Relaxed structures: InGaAl2N4

In InGaAl2N4, every Al atom was replaced by B or Sb. Each began in the structure of InGaAl2N4, and the atoms and the lattice relaxed within its symmetry.

InGaAl2N4 (I-4), relaxed in PBEsol (VASP):
{"group": "I-4", "cell": {"a": 4.564, "c": 9.055}, "sites": [["Al", "2a", 0, 0, 0], ["Al", "2c", 0, 0.5, 0.25], ["Ga", "2b", 0, 0, 0.5], ["In", "2d", 0, 0.5, 0.75], ["N", "8g", 0.2207, 0.2673, 0.1176]]}

InGaSb2N4 (I-4), held on the lattice of InGaAl2N4, relaxed in PBEsol (VASP):
{"group": "I-4", "cell": {"a": 4.564, "c": 9.055}, "sites": [["Ga", "2b", 0, 0, 0.5], ["In", "2d", 0, 0.5, 0.75], ["N", "8g", 0.2114, 0.7751, 0.3761], ["Sb", "2a", 0, 0, 0], ["Sb", "2c", 0, 0.5, 0.25]]}
